Relaxed structures: Nb3B2

The amount of Mn in Nb3B2 was varied, by putting it in place of one Nb atom (12-fold site) in cells of 60, 40 and 20 atoms. In each cell the atoms and the lattice relaxed.

Nb3B2 (P4/mbm), relaxed in WC (GPAW):
{"group": "P4/mbm", "cell": {"a": 6.168, "c": 3.268}, "sites": [["B", "4g", 0.1058, 0.3942, 0], ["Nb", "2a", 0, 0, 0], ["Nb", "4h", 0.1786, 0.6786, 0.5]]}

Nb3B2 (P4/mbm), relaxed in SOGGA (VASP):
{"group": "P4/mbm", "cell": {"a": 6.155, "c": 3.256}, "sites": [["B", "4g", 0.1065, 0.3935, 0], ["Nb", "2a", 0, 0, 0], ["Nb", "4h", 0.1784, 0.6784, 0.5]]}

Nb3B2 (P4/mbm), relaxed in r2SCAN+rVV10 (our DFT code):
{"group": "P4/mbm", "cell": {"a": 6.197, "c": 3.286}, "sites": [["B", "4g", 0.1055, 0.3945, 0], ["Nb", "2a", 0, 0, 0], ["Nb", "4h", 0.1786, 0.6786, 0.5]]}

Nb3B2 (P4/mbm), relaxed in optB88-vdW (CP2K):
{"group": "P4/mbm", "cell": {"a": 6.241, "c": 3.314}, "sites": [["B", "4g", 0.1039, 0.3961, 0], ["Nb", "2a", 0, 0, 0], ["Nb", "4h", 0.1794, 0.6794, 0.5]]}

Mn substituting for Nb (12-fold site) in Nb3B2 (P4/mbm), 2.78% Mn, relaxed in r2SCAN (our DFT code):
{"group": "I4/m", "cell": {"a": 8.743, "c": 19.732}, "sites": [["B", "8h", 0.1409, 0.7539, 0], ["B", "8h", 0.1468, 0.7482, 0.5], ["B", "16i", 0.144, 0.7499, 0.1665], ["B", "16i", 0.1449, 0.7494, 0.3338], ["Mn", "2a", 0, 0, 0], ["Nb", "2b", 0, 0, 0.5], ["Nb", "4c", 0, 0.5, 0], ["Nb", "4e", 0, 0, 0.167], ["Nb", "4e", 0, 0, 0.3338], ["Nb", "8g", 0, 0.5, 0.1663], ["Nb", "16i", 0.0708, 0.2459, 0.0825], ["Nb", "16i", 0.0713, 0.2511, 0.4168], ["Nb", "16i", 0.0715, 0.2501, 0.2499]]}

Mn substituting for Nb (12-fold site) in Nb3B2 (P4/mbm), 2.78% Mn, relaxed in PBEsol (our DFT code):
{"group": "I4/m", "cell": {"a": 8.687, "c": 19.586}, "sites": [["B", "8h", 0.1401, 0.7547, 0], ["B", "8h", 0.1463, 0.7481, 0.5], ["B", "16i", 0.1436, 0.7499, 0.1665], ["B", "16i", 0.1444, 0.7495, 0.3338], ["Mn", "2a", 0, 0, 0], ["Nb", "2b", 0, 0, 0.5], ["Nb", "4c", 0, 0.5, 0], ["Nb", "4e", 0, 0, 0.1669], ["Nb", "4e", 0, 0, 0.3338], ["Nb", "8g", 0, 0.5, 0.1663], ["Nb", "16i", 0.0708, 0.2462, 0.0826], ["Nb", "16i", 0.0713, 0.251, 0.4168], ["Nb", "16i", 0.0715, 0.2501, 0.2499]]}

Mn substituting for Nb (12-fold site) in Nb3B2 (P4/mbm), 2.78% Mn, relaxed in SOGGA (VASP):
{"group": "I4/m", "cell": {"a": 8.668, "c": 19.524}, "sites": [["B", "8h", 0.1394, 0.7547, 0], ["B", "8h", 0.1456, 0.7481, 0.5], ["B", "16i", 0.143, 0.7499, 0.1665], ["B", "16i", 0.1437, 0.7495, 0.3338], ["Mn", "2a", 0, 0, 0], ["Nb", "2b", 0, 0, 0.5], ["Nb", "4c", 0, 0.5, 0], ["Nb", "4e", 0, 0, 0.1669], ["Nb", "4e", 0, 0, 0.3338], ["Nb", "8g", 0, 0.5, 0.1663], ["Nb", "16i", 0.0709, 0.2462, 0.0826], ["Nb", "16i", 0.0716, 0.251, 0.4168], ["Nb", "16i", 0.0716, 0.2501, 0.2499]]}

Mn substituting for Nb (12-fold site) in Nb3B2 (P4/mbm), 2.78% Mn, relaxed in r2SCAN+rVV10 (our DFT code):
{"group": "I4/m", "cell": {"a": 8.729, "c": 19.692}, "sites": [["B", "8h", 0.1407, 0.754, 0], ["B", "8h", 0.1467, 0.7482, 0.5], ["B", "16i", 0.1439, 0.7499, 0.1665], ["B", "16i", 0.1448, 0.7494, 0.3338], ["Mn", "2a", 0, 0, 0], ["Nb", "2b", 0, 0, 0.5], ["Nb", "4c", 0, 0.5, 0], ["Nb", "4e", 0, 0, 0.167], ["Nb", "4e", 0, 0, 0.3338], ["Nb", "8g", 0, 0.5, 0.1663], ["Nb", "16i", 0.0708, 0.2459, 0.0825], ["Nb", "16i", 0.0712, 0.2511, 0.4168], ["Nb", "16i", 0.0714, 0.2501, 0.2499]]}

Mn substituting for Nb (12-fold site) in Nb3B2 (P4/mbm), 2.78% Mn, relaxed in HSE06 (our DFT code):
{"group": "I4/m", "cell": {"a": 8.707, "c": 19.655}, "sites": [["B", "8h", 0.1415, 0.7522, 0], ["B", "8h", 0.146, 0.7486, 0.5], ["B", "16i", 0.1433, 0.7499, 0.1664], ["B", "16i", 0.1444, 0.7493, 0.3339], ["Mn", "2a", 0, 0, 0], ["Nb", "2b", 0, 0, 0.5], ["Nb", "4c", 0, 0.5, 0], ["Nb", "4e", 0, 0, 0.1674], ["Nb", "4e", 0, 0, 0.3339], ["Nb", "8g", 0, 0.5, 0.1663], ["Nb", "16i", 0.0712, 0.2455, 0.0823], ["Nb", "16i", 0.0713, 0.2511, 0.4168], ["Nb", "16i", 0.0718, 0.2501, 0.25]]}

Mn substituting for Nb (12-fold site) in Nb3B2 (P4/mbm), 4.17% Mn, relaxed in r2SCAN (our DFT code):
{"group": "I4/m", "cell": {"a": 8.726, "c": 13.15}, "sites": [["B", "8h", 0.1407, 0.7541, 0], ["B", "8h", 0.1469, 0.7482, 0.5], ["B", "16i", 0.1444, 0.7493, 0.2506], ["Mn", "2a", 0, 0, 0], ["Nb", "2b", 0, 0, 0.5], ["Nb", "4c", 0, 0.5, 0], ["Nb", "4d", 0, 0.5, 0.25], ["Nb", "4e", 0, 0, 0.2509], ["Nb", "16i", 0.071, 0.246, 0.1239], ["Nb", "16i", 0.0712, 0.2511, 0.3748]]}

Mn substituting for Nb (12-fold site) in Nb3B2 (P4/mbm), 4.17% Mn, relaxed in PBEsol (our DFT code):
{"group": "I4/m", "cell": {"a": 8.67, "c": 13.051}, "sites": [["B", "8h", 0.1399, 0.7549, 0], ["B", "8h", 0.1464, 0.7481, 0.5], ["B", "16i", 0.144, 0.7493, 0.2505], ["Mn", "2a", 0, 0, 0], ["Nb", "2b", 0, 0, 0.5], ["Nb", "4c", 0, 0.5, 0], ["Nb", "4d", 0, 0.5, 0.25], ["Nb", "4e", 0, 0, 0.2508], ["Nb", "16i", 0.0708, 0.2462, 0.1241], ["Nb", "16i", 0.0712, 0.251, 0.3748]]}

Mn substituting for Nb (12-fold site) in Nb3B2 (P4/mbm), 4.17% Mn, relaxed in SOGGA (VASP):
{"group": "I4/m", "cell": {"a": 8.65, "c": 13.011}, "sites": [["B", "8h", 0.1393, 0.755, 0], ["B", "8h", 0.1456, 0.7482, 0.5], ["B", "16i", 0.1433, 0.7493, 0.2505], ["Mn", "2a", 0, 0, 0], ["Nb", "2b", 0, 0, 0.5], ["Nb", "4c", 0, 0.5, 0], ["Nb", "4d", 0, 0.5, 0.25], ["Nb", "4e", 0, 0, 0.2508], ["Nb", "16i", 0.071, 0.2462, 0.1242], ["Nb", "16i", 0.0715, 0.251, 0.3748]]}

Mn substituting for Nb (12-fold site) in Nb3B2 (P4/mbm), 4.17% Mn, relaxed in r2SCAN+rVV10 (our DFT code):
{"group": "I4/m", "cell": {"a": 8.711, "c": 13.124}, "sites": [["B", "8h", 0.1405, 0.7542, 0], ["B", "8h", 0.1467, 0.7482, 0.5], ["B", "16i", 0.1443, 0.7493, 0.2506], ["Mn", "2a", 0, 0, 0], ["Nb", "2b", 0, 0, 0.5], ["Nb", "4c", 0, 0.5, 0], ["Nb", "4d", 0, 0.5, 0.25], ["Nb", "4e", 0, 0, 0.2509], ["Nb", "16i", 0.0709, 0.2459, 0.124], ["Nb", "16i", 0.0711, 0.2511, 0.3748]]}

Mn substituting for Nb (12-fold site) in Nb3B2 (P4/mbm), 4.17% Mn, relaxed in HSE06 (our DFT code):
{"group": "I4/m", "cell": {"a": 8.691, "c": 13.096}, "sites": [["B", "8h", 0.1413, 0.7523, 0], ["B", "8h", 0.1461, 0.7488, 0.5], ["B", "16i", 0.1438, 0.7491, 0.2506], ["Mn", "2a", 0, 0, 0], ["Nb", "2b", 0, 0, 0.5], ["Nb", "4c", 0, 0.5, 0], ["Nb", "4d", 0, 0.5, 0.25], ["Nb", "4e", 0, 0, 0.2513], ["Nb", "16i", 0.0711, 0.2511, 0.3749], ["Nb", "16i", 0.0714, 0.2455, 0.1237]]}

Mn substituting for Nb (12-fold site) in Nb3B2 (P4/mbm), 8.33% Mn, relaxed in r2SCAN (our DFT code):
{"group": "I4/m", "cell": {"a": 8.673, "c": 6.557}, "sites": [["B", "8h", 0.1413, 0.7529, 0], ["B", "8h", 0.1456, 0.7479, 0.5], ["Mn", "2a", 0, 0, 0], ["Nb", "2b", 0, 0, 0.5], ["Nb", "4c", 0, 0.5, 0], ["Nb", "16i", 0.0707, 0.247, 0.2481]]}

Mn substituting for Nb (12-fold site) in Nb3B2 (P4/mbm), 8.33% Mn, relaxed in PBEsol (our DFT code):
{"group": "I4/m", "cell": {"a": 8.615, "c": 6.514}, "sites": [["B", "8h", 0.1402, 0.754, 0], ["B", "8h", 0.1453, 0.7478, 0.5], ["Mn", "2a", 0, 0, 0], ["Nb", "2b", 0, 0, 0.5], ["Nb", "4c", 0, 0.5, 0], ["Nb", "16i", 0.0706, 0.2473, 0.2485]]}

Mn substituting for Nb (12-fold site) in Nb3B2 (P4/mbm), 8.33% Mn, relaxed in WC (GPAW):
{"group": "I4/m", "cell": {"a": 8.618, "c": 6.516}, "sites": [["B", "8h", 0.1405, 0.7538, 0], ["B", "8h", 0.1454, 0.7479, 0.5], ["Mn", "2a", 0, 0, 0], ["Nb", "2b", 0, 0, 0.5], ["Nb", "4c", 0, 0.5, 0], ["Nb", "16i", 0.0707, 0.2473, 0.2485]]}

Mn substituting for Nb (12-fold site) in Nb3B2 (P4/mbm), 8.33% Mn, relaxed in SOGGA (VASP):
{"group": "I4/m", "cell": {"a": 8.596, "c": 6.494}, "sites": [["B", "8h", 0.1397, 0.246, 0], ["B", "8h", 0.1447, 0.2521, 0.5], ["Mn", "2a", 0, 0, 0], ["Nb", "2b", 0, 0, 0.5], ["Nb", "4c", 0, 0.5, 0], ["Nb", "16i", 0.0709, 0.7527, 0.2486]]}

Mn substituting for Nb (12-fold site) in Nb3B2 (P4/mbm), 8.33% Mn, relaxed in r2SCAN+rVV10 (our DFT code):
{"group": "I4/m", "cell": {"a": 8.658, "c": 6.545}, "sites": [["B", "8h", 0.1411, 0.247, 0], ["B", "8h", 0.1455, 0.2521, 0.5], ["Mn", "2a", 0, 0, 0], ["Nb", "2b", 0, 0, 0.5], ["Nb", "4c", 0, 0.5, 0], ["Nb", "16i", 0.0706, 0.753, 0.2482]]}

Mn substituting for Nb (12-fold site) in Nb3B2 (P4/mbm), 8.33% Mn, relaxed in HSE06 (our DFT code):
{"group": "I4/m", "cell": {"a": 8.642, "c": 6.53}, "sites": [["B", "8h", 0.1423, 0.2495, 0], ["B", "8h", 0.1445, 0.2516, 0.5], ["Mn", "2a", 0, 0, 0], ["Nb", "2b", 0, 0, 0.5], ["Nb", "4c", 0, 0.5, 0], ["Nb", "16i", 0.0709, 0.7534, 0.2474]]}

Mn substituting for Nb (12-fold site) in Nb3B2 (P4/mbm), 8.33% Mn, relaxed in optB88-vdW (CP2K):
{"group": "I4/m", "cell": {"a": 8.723, "c": 6.602}, "sites": [["B", "8h", 0.1426, 0.247, 0], ["B", "8h", 0.1473, 0.2522, 0.5], ["Mn", "2a", 0, 0, 0], ["Nb", "2b", 0, 0, 0.5], ["Nb", "4c", 0, 0.5, 0], ["Nb", "16i", 0.0698, 0.7529, 0.2481]]}
